Relaxed structures from a DFT study of Ta on Si's site in Si2ON2 (Cmc21)

They can include metastable forms and reference structures, such as a clean host or a free molecule. Learned potentials proposed many of the starting structures, and made any amorphous part.

A periodic cell (N32O16Si31Ta, charge -3), relaxed in HSE06:
80
Lattice="8.8846 -5.5009 0 -8.8846 -5.5009 0 0 -5.5009 -9.712" pbc="T T T"
Si -2.93 -12.88 -9.671
Si -1.537 -10.144 -9.674
O 4.495 -12.53 -9.566
Si 7.213 -10.116 -9.615
O -4.484 -12.48 -9.453
O 0.047 -9.871 -9.422
O -0.188 -15.211 -9.198
N 2.618 -14.419 -9.007
N 1.992 -11.69 -8.961
N 2.577 -8.963 -8.971
N 1.831 -6.281 -9.012
N -2.657 -14.38 -8.886
N -1.955 -11.653 -8.924
N 6.899 -11.647 -8.856
N -2.454 -8.889 -8.927
Si -5.995 -9.081 -7.36
Si -1.543 -11.789 -7.256
Si 1.626 -11.826 -7.289
Si 2.887 -9.059 -7.283
Si -2.847 -9.048 -7.258
Si 1.559 -6.32 -7.342
Si 6.006 -9.014 -7.205
Si -1.571 -6.289 -7.226
O 0.036 -12.09 -7.062
O -4.414 -9.377 -7.019
O -0.005 -6.61 -6.957
O 4.447 -9.32 -6.907
N -6.892 -10.334 -6.573
N 2.506 -13.091 -6.535
N -2.425 -13.025 -6.462
N -1.931 -10.289 -6.496
N 2.034 -10.34 -6.524
N 6.906 -10.288 -6.471
N -2.469 -7.555 -6.471
N 2.498 -7.554 -6.533
Si -6.025 -7.449 -4.851
Si 2.949 -7.438 -4.861
Si 1.611 -4.717 -4.907
Si 1.662 -10.187 -4.828
Si -1.469 -10.125 -4.827
O 0.099 -9.738 -4.793
Si -2.849 -7.429 -4.802
Si 6.137 -7.33 -4.769
Si -1.559 -4.649 -4.818
O 0.033 -4.449 -4.658
O -4.433 -7.182 -4.607
O 4.526 -7.056 -4.625
N 1.99 -11.697 -4.09
N -6.392 -8.978 -4.142
N 2.621 -8.95 -4.104
N 6.515 -8.856 -4.056
N 1.993 -6.209 -4.115
N -1.796 -11.604 -4.039
N -2.379 -8.896 -4.031
N -1.997 -6.136 -4.05
Si 2.887 -3.665 -2.475
O 0.098 -1.913 -2.501
Si 2.983 -9.165 -2.384
Si -2.853 -9.136 -2.375
Si -7.396 -6.471 -2.381
Si 1.577 -6.371 -2.448
Si -1.592 -6.333 -2.388
Si 7.752 -6.242 -2.356
Si -2.694 -3.461 -2.372
O -4.428 -9.512 -2.347
O 4.609 -9.228 -2.184
O -0.011 -6.689 -2.239
N 0.248 -10.599 -2.078
N -6.278 -7.704 -1.717
N 2.501 -7.575 -1.689
N 1.938 -4.871 -1.686
N -2.534 -7.568 -1.63
N 6.61 -7.499 -1.612
N -1.887 -4.81 -1.631
N -2.122 -10.377 -1.517
Ta 1.432 -10.197 -0.608
Si 2.845 -1.904 -0.067
Si 2.926 -7.432 -0.022
Si 1.625 -4.685 -0.005
Si -2.809 -1.861 -0.013

A periodic cell (N32O16Si31Ta, charge -4, net moment 1 μB), relaxed in HSE06:
80
Lattice="8.8846 -5.5009 0 -8.8846 -5.5009 0 0 -5.5009 -9.712" pbc="T T T"
Si 1.582 -10.242 -9.677
Si 2.791 -7.435 -9.688
O 4.526 -12.389 -9.594
O -4.497 -12.587 -9.549
O -0.013 -9.911 -9.493
Ta 0.953 -15.33 -9.254
N 7.08 -11.664 -9.115
N -2.591 -14.439 -9.034
N -1.99 -11.682 -8.97
N 1.97 -11.746 -8.989
N 2.511 -8.997 -8.95
N -5.97 -8.938 -8.955
N -2.522 -8.92 -8.983
N 1.877 -6.275 -8.904
O 0.58 -13.743 -8.255
Si -0.849 -5.655 -7.748
Si 1.33 -12.334 -7.472
Si 5.993 -9.086 -7.353
Si -1.657 -11.789 -7.276
Si -5.884 -9.16 -7.285
Si 2.845 -9.238 -7.259
Si -2.874 -8.987 -7.261
Si 1.633 -6.419 -7.249
O 4.454 -9.493 -7.048
O -4.371 -9.571 -6.94
O 0.055 -6.727 -6.866
O -0.123 -11.983 -6.816
N -2.622 -13.041 -6.587
N 1.946 -10.479 -6.554
N -1.957 -10.272 -6.558
N 7.047 -10.216 -6.617
N -2.653 -7.523 -6.57
N -6.79 -10.433 -6.48
N -6.412 -7.704 -6.489
N 2.525 -7.696 -6.497
Si -2.929 -7.42 -4.966
Si 1.544 -10.273 -4.923
Si -1.598 -10.16 -4.896
Si 5.982 -7.459 -4.897
Si -1.561 -4.717 -4.938
Si 1.612 -4.748 -4.859
Si -6.062 -7.459 -4.842
Si 2.846 -7.539 -4.828
O 0.023 -4.446 -4.651
O -0.025 -9.89 -4.62
O 4.418 -7.2 -4.562
O -4.498 -7.129 -4.53
N -2.007 -11.693 -4.168
N 1.88 -11.749 -4.08
N -6.435 -8.976 -4.071
N 2.445 -9.024 -4.085
N 6.413 -8.961 -4.147
N -2.521 -8.918 -4.137
N 1.961 -6.252 -4.078
N -2 -6.181 -4.136
Si -2.931 -9.06 -2.494
Si -1.598 -6.334 -2.478
Si 7.232 -6.338 -2.486
Si -2.91 -3.605 -2.47
Si 2.781 -9.185 -2.382
Si 1.582 -6.386 -2.407
Si -7.39 -6.296 -2.385
Si 2.793 -3.578 -2.405
O 4.408 -9.467 -2.256
O -0.09 -12.18 -2.247
O -4.504 -9.328 -2.202
O -0.019 -6.657 -2.231
N -2.084 -10.342 -1.789
N -2.514 -7.568 -1.706
N 2.515 -7.616 -1.671
N 6.357 -7.608 -1.72
N 1.938 -4.869 -1.656
N -1.966 -4.833 -1.693
N 1.81 -10.33 -1.639
N -6.512 -7.604 -1.642
Si -1.485 -10.084 -0.159
Si -2.923 -7.423 -0.033
Si 2.998 -7.447 0
Si -1.607 -4.668 -0.009
Si -2.815 -1.879 -0.006

A periodic cell (N32O16Si31Ta, charge -5, net moment 2 μB), relaxed in HSE06:
80
Lattice="8.8846 -5.5009 0 -8.8846 -5.5009 0 0 -5.5009 -9.712" pbc="T T T"
Si 2.975 -12.948 -9.703
Si 2.816 -7.439 -9.68
O -4.466 -12.605 -9.586
O 4.502 -12.404 -9.613
Si 1.585 -10.236 -9.64
O -0.016 -9.9 -9.494
Ta 0.913 -15.383 -9.318
N 7.002 -11.671 -9.077
N -2.578 -14.457 -9.045
N 1.926 -11.765 -8.978
N -1.981 -11.685 -8.97
N -2.537 -8.932 -8.983
N 2.54 -9.002 -8.935
N -6.017 -8.924 -8.947
N 1.953 -6.282 -8.882
O 0.444 -13.793 -8.21
Si -0.816 -5.671 -7.797
Si 1.228 -12.527 -7.564
Si 6.038 -9.095 -7.37
Si -1.638 -11.782 -7.279
Si -5.91 -9.161 -7.29
Si -2.893 -9.001 -7.26
Si 1.644 -6.405 -7.256
Si 2.884 -9.186 -7.227
O -4.394 -9.579 -6.961
O 4.496 -9.449 -7.041
O 0.067 -6.753 -6.886
O -0.083 -11.873 -6.849
N -2.561 -13.055 -6.584
N 7.072 -10.239 -6.626
N -2.669 -7.548 -6.559
N -6.819 -10.409 -6.473
N 2.009 -10.365 -6.491
N -1.988 -10.285 -6.545
N -6.453 -7.702 -6.495
N 2.582 -7.629 -6.486
Si -2.948 -7.438 -4.962
Si -1.565 -4.739 -4.951
Si -1.595 -10.162 -4.89
Si 1.561 -10.226 -4.913
Si 6.007 -7.468 -4.904
Si -6.095 -7.431 -4.854
Si 1.607 -4.731 -4.852
Si 2.869 -7.508 -4.817
O -0.028 -9.872 -4.613
O 4.449 -7.196 -4.555
O 0.013 -4.476 -4.625
O -4.519 -7.141 -4.548
N -1.99 -11.703 -4.172
N 6.419 -8.975 -4.151
N 1.882 -11.718 -4.074
N 2.436 -8.97 -4.055
N -6.469 -8.946 -4.062
N -2.531 -8.929 -4.131
N -2.02 -6.194 -4.137
N 1.999 -6.216 -4.059
Si -2.929 -9.077 -2.485
Si 7.236 -6.352 -2.487
Si -1.599 -6.342 -2.483
Si -2.906 -3.611 -2.472
Si 2.779 -9.167 -2.375
Si 1.592 -6.366 -2.396
Si -7.394 -6.287 -2.381
Si 2.782 -3.561 -2.398
O -0.087 -12.209 -2.292
O 4.409 -9.451 -2.257
O -0.013 -6.635 -2.254
O -4.512 -9.31 -2.216
N -2.111 -10.374 -1.792
N 1.819 -10.324 -1.659
N -2.49 -7.585 -1.709
N 2.504 -7.604 -1.659
N 6.364 -7.622 -1.716
N -1.974 -4.844 -1.692
N -6.516 -7.594 -1.632
N 1.945 -4.858 -1.629
Si -1.424 -10.126 -0.174
Si -2.895 -7.448 -0.033
Si -1.61 -4.67 -0.007
Si -2.834 -1.881 -0.001

A periodic cell (N32O16Si31Ta, charge -1), relaxed in HSE06:
80
Lattice="8.8846 -5.5009 0 -8.8846 -5.5009 0 0 -5.5009 -9.712" pbc="T T T"
Si -2.892 -12.875 -9.703
Si 2.957 -12.88 -9.702
Si 1.609 -10.182 -9.698
Si -1.538 -10.142 -9.684
Si 7.187 -10.088 -9.707
Si -2.792 -7.358 -9.703
O -4.47 -12.524 -9.548
O 4.523 -12.51 -9.467
O -0.176 -14.994 -9.445
O 0.043 -9.856 -9.423
N 2.597 -14.395 -8.999
N -6.936 -11.747 -8.968
N -2.641 -14.386 -8.917
N 1.994 -11.671 -8.934
N -1.962 -11.645 -8.926
N 6.994 -11.611 -8.917
N 2.558 -8.96 -8.935
N -2.43 -8.874 -8.93
Si -1.552 -11.792 -7.257
Si 1.603 -11.82 -7.266
Si -5.958 -9.064 -7.339
Si -2.813 -9.031 -7.265
Si -1.532 -6.265 -7.254
Si 1.625 -6.324 -7.274
Si 2.891 -9.083 -7.243
Si 6.006 -9.024 -7.225
O 0.023 -12.125 -7.054
O -4.385 -9.357 -7.036
O 0.043 -6.589 -7.023
O 4.453 -9.376 -6.931
N -6.851 -10.319 -6.552
N 2.522 -13.079 -6.541
N -2.467 -13.023 -6.483
N -1.902 -10.277 -6.505
N 1.989 -10.328 -6.484
N 6.953 -10.268 -6.501
N 2.518 -7.574 -6.493
N -2.437 -7.525 -6.505
Si -5.971 -7.426 -4.879
Si 1.626 -4.682 -4.883
Si 1.625 -10.18 -4.79
Si -1.516 -10.133 -4.827
Si -2.824 -7.386 -4.835
Si 2.931 -7.44 -4.811
Si 6.094 -7.355 -4.788
Si -1.538 -4.628 -4.83
O 0.053 -4.398 -4.677
O 0.058 -9.791 -4.626
O -4.407 -7.092 -4.631
O 4.499 -7.078 -4.589
N 1.965 -11.725 -4.105
N -1.873 -11.606 -4.052
N -6.362 -8.931 -4.109
N -2.437 -8.883 -4.079
N 6.45 -8.886 -4.07
N 2.002 -6.174 -4.097
N -1.932 -6.134 -4.07
N 2.559 -8.944 -4.031
O -0.119 -2.141 -2.859
Si -7.642 -6.812 -2.641
Si -2.835 -9.084 -2.415
Si 7.644 -6.356 -2.392
Si -1.539 -6.312 -2.403
Si 1.612 -6.319 -2.428
Si 2.896 -3.601 -2.438
Si -2.756 -3.504 -2.382
Si 2.934 -9.097 -2.309
O -4.423 -9.354 -2.21
O 0.038 -6.66 -2.203
O 4.55 -9.311 -2.134
N 0.401 -11.084 -1.81
N -6.432 -7.615 -1.684
N 2.575 -7.498 -1.664
N 1.96 -4.814 -1.664
N -2.031 -10.349 -1.634
N -2.46 -7.558 -1.647
N 6.54 -7.518 -1.615
N -1.886 -4.804 -1.641
Ta 1.41 -10.229 -0.383
Si 2.871 -1.969 -0.028

A periodic cell (N32O16Si31Ta, charge +1), relaxed in DD-RSH-CAM:
80
Lattice="8.8846 -5.5009 0 -8.8846 -5.5009 0 0 -5.5009 -9.712" pbc="T T T"
Si -1.573 -10.2 -9.7
Si 7.096 -10.156 -9.693
O 4.505 -12.579 -9.586
O -0.244 -15.217 -9.455
O -4.498 -12.575 -9.55
O 0.004 -9.939 -9.488
N 2.489 -8.968 -8.953
N 2.642 -14.338 -8.875
N -1.998 -11.687 -8.936
N 1.992 -11.688 -8.945
N 6.903 -11.673 -8.93
N -2.456 -8.932 -8.934
N 6.217 -8.92 -8.935
N 1.935 -6.262 -8.923
Si -1.565 -11.836 -7.28
Si 1.577 -11.844 -7.283
Si -2.81 -9.074 -7.259
Si 2.848 -9.093 -7.275
Si -1.585 -6.301 -7.267
Si -5.927 -9.058 -7.204
Si 5.961 -9.058 -7.247
Si 1.57 -6.344 -7.235
O 0.008 -12.148 -7.105
O -0.006 -6.552 -7.053
O -4.376 -9.364 -6.989
O 4.404 -9.348 -6.979
N -2.474 -13.07 -6.509
N 2.496 -13.074 -6.507
N -6.88 -10.329 -6.534
N -1.914 -10.329 -6.511
N 1.941 -10.338 -6.532
N 6.886 -10.313 -6.517
N -2.444 -7.572 -6.506
N 2.461 -7.591 -6.518
Si 1.578 -10.191 -4.868
Si -6 -7.449 -4.854
Si 2.894 -7.432 -4.87
Si -1.575 -4.682 -4.859
Si 1.576 -4.698 -4.861
Si -1.551 -10.178 -4.842
Si -2.856 -7.431 -4.848
Si 6.038 -7.423 -4.844
O 0.006 -4.438 -4.675
O 0.02 -9.904 -4.604
O -4.434 -7.18 -4.629
O 4.46 -7.156 -4.636
N -1.957 -11.671 -4.079
N 1.959 -11.711 -4.137
N -6.426 -8.943 -4.101
N -2.452 -8.924 -4.086
N 2.509 -8.937 -4.133
N 6.456 -8.914 -4.085
N -1.984 -6.168 -4.083
N 1.985 -6.195 -4.095
Si 2.95 -9.055 -2.503
Si -7.31 -6.381 -2.5
Si -2.896 -9.061 -2.439
Si 1.56 -6.356 -2.436
Si -1.582 -6.336 -2.424
Si 7.303 -6.302 -2.415
Si -2.802 -3.57 -2.427
Si 2.845 -3.609 -2.443
O 0.008 -11.986 -2.175
O -4.467 -9.329 -2.234
O 4.498 -9.305 -2.224
O -0.008 -6.632 -2.23
N 2.067 -10.366 -1.816
N -2.066 -10.339 -1.65
N -6.473 -7.623 -1.675
N -2.487 -7.58 -1.653
N 1.976 -4.871 -1.664
N -1.958 -4.841 -1.652
N 2.438 -7.636 -1.643
N 6.495 -7.597 -1.649
Si -2.926 -7.405 0
Si 2.947 -7.36 -0.012
Si 1.571 -4.707 -0.003
Ta -7.365 -4.597 -0.029
Si 2.854 -1.994 -0.024
Si -2.818 -1.942 -0.002

A periodic cell (N32O16Si31Ta, net moment 1 μB), relaxed in DD-RSH-CAM:
80
Lattice="8.8846 -5.5009 0 -8.8846 -5.5009 0 0 -5.5009 -9.712" pbc="T T T"
Ta 1.449 -15.539 -9.662
Si 2.98 -12.875 -9.708
Si -1.569 -10.204 -9.705
Si 1.589 -10.213 -9.703
O -0.328 -15 -9.586
O -4.49 -12.566 -9.584
O 4.536 -12.515 -9.583
O 0.01 -9.95 -9.489
N 6.962 -11.662 -8.951
N -1.994 -11.696 -8.944
N 2.006 -11.694 -8.937
N 2.511 -8.98 -8.947
N -2.451 -8.928 -8.938
N 6.151 -8.938 -8.942
N -6.147 -8.821 -8.85
N 1.954 -6.299 -8.908
Si 1.588 -11.852 -7.278
Si -1.559 -11.844 -7.288
Si -2.799 -9.07 -7.26
Si 2.84 -9.094 -7.264
Si 5.943 -9.064 -7.254
Si -1.561 -6.29 -7.278
Si 1.588 -6.349 -7.26
Si -5.901 -9.05 -7.2
O 0.012 -12.16 -7.11
O 0.006 -6.536 -7.018
O -4.35 -9.358 -6.929
O 4.395 -9.354 -6.942
N -2.478 -13.075 -6.519
N 2.501 -13.074 -6.488
N -6.863 -10.33 -6.535
N -1.898 -10.331 -6.525
N 1.937 -10.346 -6.521
N 6.883 -10.31 -6.524
N -2.431 -7.562 -6.518
N 2.449 -7.603 -6.499
Si -1.55 -10.188 -4.85
Si -2.854 -7.432 -4.858
Si 2.882 -7.447 -4.856
Si 6.027 -7.433 -4.853
Si -1.574 -4.684 -4.864
Si 1.583 -4.703 -4.868
Si 1.584 -10.2 -4.848
Si -6.006 -7.449 -4.838
O 0.007 -4.441 -4.687
O 0.017 -9.918 -4.605
O -4.429 -7.186 -4.629
O 4.454 -7.165 -4.645
N -1.971 -11.679 -4.095
N 1.959 -11.718 -4.123
N -6.432 -8.948 -4.095
N -2.45 -8.929 -4.102
N 2.5 -8.942 -4.114
N 6.447 -8.924 -4.089
N -1.98 -6.173 -4.087
N 1.989 -6.194 -4.089
Si -2.903 -9.071 -2.455
Si 2.904 -9.089 -2.459
Si -7.317 -6.361 -2.467
Si 1.581 -6.358 -2.425
Si -1.572 -6.345 -2.426
Si 7.292 -6.319 -2.429
Si -2.83 -3.585 -2.428
Si 2.833 -3.599 -2.434
O -4.474 -9.319 -2.254
O -0.014 -12.042 -2.213
O 4.478 -9.33 -2.227
O 0.004 -6.624 -2.235
N 2.01 -10.372 -1.808
N -2.107 -10.366 -1.671
N -6.482 -7.628 -1.665
N -2.475 -7.596 -1.662
N 6.481 -7.612 -1.659
N 1.98 -4.869 -1.656
N -1.962 -4.85 -1.655
N 2.474 -7.615 -1.639
Si -2.932 -7.415 -0.01
Si 7.092 -4.626 -0.009
Si 2.848 -1.976 -0.013
Si -2.802 -1.926 -0.007

A periodic cell (N32O16Si31Ta, charge -1, net moment 2 μB), relaxed in DD-RSH-CAM:
80
Lattice="8.8846 -5.5009 0 -8.8846 -5.5009 0 0 -5.5009 -9.712" pbc="T T T"
Ta 1.336 -15.538 -9.661
Si -1.559 -10.194 -9.699
Si 1.604 -10.239 -9.703
Si 7.058 -10.08 -9.684
O -4.532 -12.528 -9.598
O 4.542 -12.508 -9.617
O -0.432 -14.877 -9.452
O 0.022 -9.963 -9.478
N 2.549 -9.024 -8.956
N -2.018 -11.684 -8.944
N 2.007 -11.72 -8.947
N 6.942 -11.633 -8.936
N -2.432 -8.909 -8.935
N 6.049 -8.922 -8.936
N -6.136 -8.833 -8.875
N 1.859 -6.397 -8.938
Si 1.59 -11.878 -7.289
Si -1.563 -11.834 -7.292
Si -5.913 -9.086 -7.25
Si -2.806 -9.056 -7.26
Si 2.829 -9.105 -7.263
Si -1.559 -6.267 -7.27
Si 1.575 -6.345 -7.304
Si 5.912 -9.045 -7.241
O 0.005 -12.154 -7.12
O -0.006 -6.515 -6.973
O -4.348 -9.352 -6.938
O 4.379 -9.351 -6.889
N -2.484 -13.056 -6.515
N 2.482 -13.112 -6.499
N -6.813 -10.373 -6.521
N 1.939 -10.371 -6.525
N -1.897 -10.319 -6.524
N 6.867 -10.288 -6.521
N 2.42 -7.618 -6.505
N -2.432 -7.548 -6.517
Si -1.536 -10.173 -4.851
Si -6.018 -7.48 -4.854
Si 2.88 -7.474 -4.869
Si -2.86 -7.422 -4.86
Si -1.559 -4.674 -4.869
Si 1.605 -4.739 -4.881
Si 1.6 -10.225 -4.846
Si 6.034 -7.414 -4.844
O 4.455 -7.17 -4.652
O 0.024 -4.462 -4.701
O 0.031 -9.911 -4.613
O -4.439 -7.199 -4.642
N 1.944 -11.755 -4.139
N -1.967 -11.655 -4.082
N -6.423 -8.98 -4.103
N 2.525 -8.97 -4.118
N -2.435 -8.912 -4.096
N 6.496 -8.896 -4.087
N -1.993 -6.156 -4.084
N 1.988 -6.226 -4.088
Si 2.941 -9.121 -2.45
Si -7.261 -6.346 -2.454
Si -2.905 -9.057 -2.45
Si 1.583 -6.389 -2.428
Si -1.575 -6.335 -2.423
Si 7.327 -6.276 -2.412
Si 2.829 -3.627 -2.442
Si -2.781 -3.549 -2.425
O -4.471 -9.338 -2.267
O 0.021 -11.956 -2.203
O 4.535 -9.255 -2.249
O -0.004 -6.646 -2.243
N 2.179 -10.436 -1.8
N -6.499 -7.676 -1.678
N -2.501 -7.572 -1.659
N 2.481 -7.631 -1.657
N 1.976 -4.896 -1.662
N -1.936 -4.832 -1.654
N -2.096 -10.332 -1.649
N 6.541 -7.586 -1.646
Si -2.983 -7.394 -0.006
Si 2.982 -7.412 -0.008
Si 2.808 -1.991 -0.021
Si -2.794 -1.905 -0.005

A periodic cell (N32O16Si31Ta, charge -2, net moment 1 μB), relaxed in DD-RSH-CAM:
80
Lattice="8.8846 -5.5009 0 -8.8846 -5.5009 0 0 -5.5009 -9.712" pbc="T T T"
Si -2.861 -13.014 -9.702
Si 2.921 -12.917 -9.69
Si -1.589 -10.237 -9.696
Si 1.586 -10.194 -9.7
Si 7.507 -10.187 -9.662
Si -2.83 -7.449 -9.695
Si 2.84 -7.403 -9.692
O 4.486 -12.622 -9.587
O -4.44 -12.717 -9.51
O -0.006 -9.967 -9.515
N -6.935 -11.707 -8.956
N -2.506 -14.506 -8.934
N -1.99 -11.726 -8.933
N 2.019 -11.667 -8.933
N 6.879 -11.724 -8.902
N -2.475 -8.975 -8.931
N 2.466 -8.945 -8.95
N 2.586 -14.334 -8.844
Si -1.553 -11.879 -7.286
Si 1.61 -11.849 -7.278
Si -2.829 -9.109 -7.256
Si 2.856 -9.068 -7.288
Si 6.01 -9.123 -7.29
Si -1.554 -6.347 -7.282
Si 1.579 -6.3 -7.344
Si -5.964 -9.084 -7.239
O 0.029 -12.125 -7.09
O -4.391 -9.364 -6.972
O 4.429 -9.34 -7.042
O 0.014 -6.588 -7.001
N -2.43 -13.134 -6.508
N 2.497 -13.088 -6.486
N -1.942 -10.382 -6.51
N 6.875 -10.376 -6.491
N -6.857 -10.347 -6.49
N 1.981 -10.343 -6.524
N -2.409 -7.628 -6.488
N 2.456 -7.578 -6.529
Si 1.605 -10.216 -4.856
Si 6.043 -7.476 -4.855
Si 2.882 -7.444 -4.889
Si 1.597 -4.719 -4.85
Si -1.553 -10.233 -4.842
Si -5.998 -7.472 -4.841
Si -2.838 -7.488 -4.839
Si -1.571 -4.731 -4.849
O 4.466 -7.199 -4.675
O 0.01 -4.475 -4.657
O 0.023 -9.966 -4.645
O -4.416 -7.235 -4.635
N -1.975 -11.719 -4.083
N 1.998 -11.723 -4.127
N -6.423 -8.956 -4.072
N -2.431 -8.976 -4.073
N 6.448 -8.963 -4.075
N 2.498 -8.936 -4.136
N -1.987 -6.212 -4.073
N 2.021 -6.201 -4.073
Si 2.875 -9.101 -2.472
Si -7.298 -6.366 -2.456
Si -2.84 -9.14 -2.4
Si -1.586 -6.373 -2.412
Si 1.589 -6.351 -2.418
Si 7.325 -6.358 -2.41
Si -2.846 -3.606 -2.413
Si 2.881 -3.596 -2.411
O 0.012 -12.196 -2.317
O 0.004 -6.549 -2.286
O -4.431 -9.392 -2.244
O 4.456 -9.345 -2.249
N 1.95 -10.355 -1.851
N -6.402 -7.606 -1.665
N -2.506 -7.61 -1.675
N -1.979 -10.398 -1.642
N 2.468 -7.618 -1.648
N 6.47 -7.638 -1.643
N -1.998 -4.881 -1.642
N 1.995 -4.859 -1.648
O -0.201 -8.561 -0.453
Ta 1.077 -9.764 -0.116

A periodic cell (N32O16Si31Ta, charge -3), relaxed in DD-RSH-CAM:
80
Lattice="8.8846 -5.5009 0 -8.8846 -5.5009 0 0 -5.5009 -9.712" pbc="T T T"
Si -2.919 -12.891 -9.674
Si -1.54 -10.153 -9.675
O 4.493 -12.598 -9.591
Si 7.197 -10.132 -9.62
O -4.476 -12.55 -9.499
O 0.046 -9.928 -9.466
O -0.203 -15.288 -9.22
N 2.588 -14.405 -8.981
N 2.541 -8.957 -8.952
N 1.882 -6.272 -8.989
N -2.625 -14.375 -8.88
N 2.022 -11.68 -8.942
N -1.979 -11.648 -8.914
N -2.423 -8.887 -8.914
N 6.849 -11.643 -8.845
Si -1.543 -11.78 -7.255
Si 1.629 -11.815 -7.279
Si -5.994 -9.069 -7.347
Si -2.841 -9.037 -7.254
Si 2.882 -9.05 -7.275
Si 1.567 -6.307 -7.334
Si 6.009 -9.005 -7.208
Si -1.573 -6.277 -7.23
O 0.037 -12.03 -7.092
O -4.41 -9.312 -7.043
O -0.004 -6.553 -7.004
O 4.447 -9.259 -6.945
N -6.859 -10.338 -6.552
N 2.478 -13.093 -6.518
N -2.397 -13.03 -6.457
N -1.956 -10.293 -6.486
N 2.061 -10.342 -6.506
N 6.882 -10.29 -6.463
N -2.432 -7.558 -6.46
N 2.467 -7.56 -6.514
Si 2.944 -7.443 -4.855
Si 1.617 -4.719 -4.896
Si 1.661 -10.199 -4.819
Si -1.477 -10.137 -4.824
O 0.094 -9.814 -4.802
Si -6.019 -7.456 -4.845
Si -2.841 -7.434 -4.802
Si 6.134 -7.343 -4.773
Si -1.555 -4.655 -4.818
O 4.525 -7.114 -4.655
O 0.036 -4.501 -4.687
O -4.426 -7.231 -4.641
N 2.018 -11.699 -4.079
N -6.409 -8.972 -4.123
N 2.584 -8.941 -4.092
N 6.542 -8.855 -4.05
N 2.023 -6.198 -4.098
N -1.834 -11.602 -4.032
N -2.357 -8.892 -4.025
N -2.014 -6.133 -4.043
O 0.077 -1.909 -2.564
Si 2.888 -3.648 -2.463
Si -2.842 -9.12 -2.374
Si 2.988 -9.14 -2.383
Si -7.429 -6.486 -2.395
Si 1.587 -6.356 -2.44
Si -1.586 -6.315 -2.389
Si 7.744 -6.248 -2.364
Si -2.694 -3.45 -2.374
O -4.422 -9.416 -2.35
O -0.003 -6.611 -2.263
O 4.607 -9.159 -2.228
N 0.255 -10.644 -2.068
N -6.339 -7.712 -1.694
N 2.472 -7.576 -1.669
N 1.983 -4.877 -1.67
N -2.486 -7.567 -1.622
N 6.627 -7.505 -1.595
N -1.923 -4.808 -1.622
N -2.138 -10.375 -1.521
Ta 1.447 -10.21 -0.602
Si 2.843 -1.917 -0.058
Si 2.92 -7.438 -0.011
Si 1.629 -4.693 0
Si -2.813 -1.875 -0.007

A periodic cell (N32O16Si31Ta, charge -5, net moment 2 μB), relaxed in DD-RSH-CAM:
80
Lattice="8.8846 -5.5009 0 -8.8846 -5.5009 0 0 -5.5009 -9.712" pbc="T T T"
Si 2.978 -12.952 -9.704
Si 2.806 -7.45 -9.678
Si -2.824 -7.394 -9.71
O -4.477 -12.657 -9.607
O 4.511 -12.458 -9.638
Si 1.579 -10.25 -9.636
O -0.022 -9.955 -9.514
Ta 0.904 -15.386 -9.33
N 6.985 -11.67 -9.066
N -2.569 -14.452 -9.033
N 1.938 -11.773 -8.976
N -2.02 -11.683 -8.963
N -2.51 -8.934 -8.97
N 2.512 -9.004 -8.925
N -6.039 -8.908 -8.927
N 1.965 -6.289 -8.873
O 0.429 -13.799 -8.225
Si -0.836 -5.668 -7.788
Si 1.214 -12.552 -7.594
Si 6.038 -9.085 -7.362
Si -1.637 -11.785 -7.284
Si -5.912 -9.147 -7.281
Si -2.882 -9.008 -7.252
Si 1.659 -6.388 -7.253
Si 2.884 -9.161 -7.22
O 4.493 -9.392 -7.063
O -4.396 -9.52 -6.969
O -0.076 -11.855 -6.924
O 0.088 -6.704 -6.899
N -2.533 -13.059 -6.569
N 7.05 -10.243 -6.618
N -6.803 -10.401 -6.467
N -2.005 -10.306 -6.533
N 2.033 -10.327 -6.464
N -6.487 -7.701 -6.494
N -2.62 -7.577 -6.532
N 2.576 -7.612 -6.477
Si -2.943 -7.457 -4.951
Si -1.594 -10.177 -4.885
Si 1.566 -10.22 -4.902
Si 6.013 -7.475 -4.897
Si -6.101 -7.439 -4.861
Si -1.566 -4.749 -4.947
Si 1.604 -4.735 -4.853
Si 2.873 -7.505 -4.814
O 0.011 -4.518 -4.652
O -0.029 -9.919 -4.629
O -4.522 -7.192 -4.588
O 4.455 -7.234 -4.576
N -2.005 -11.706 -4.157
N 1.907 -11.713 -4.074
N 6.438 -8.975 -4.141
N -6.493 -8.944 -4.056
N -2.514 -8.939 -4.116
N -2.038 -6.194 -4.126
N 2.016 -6.208 -4.051
N 2.419 -8.953 -4.045
Si -2.936 -9.078 -2.48
Si -1.601 -6.342 -2.478
Si 7.241 -6.342 -2.48
Si -2.895 -3.603 -2.467
Si 2.791 -9.151 -2.378
Si 1.59 -6.359 -2.395
Si -7.384 -6.28 -2.387
Si 2.776 -3.556 -2.399
O -0.081 -12.143 -2.31
O 4.419 -9.388 -2.271
O -0.014 -6.594 -2.273
O -4.52 -9.268 -2.242
N -2.144 -10.381 -1.776
N 1.862 -10.329 -1.671
N -2.479 -7.592 -1.7
N 2.487 -7.603 -1.65
N 6.406 -7.63 -1.704
N -1.993 -4.853 -1.684
N -6.538 -7.601 -1.627
N 1.96 -4.86 -1.622
Si -1.444 -10.132 -0.167
Si -2.906 -7.458 -0.031
Si -1.613 -4.685 -0.005
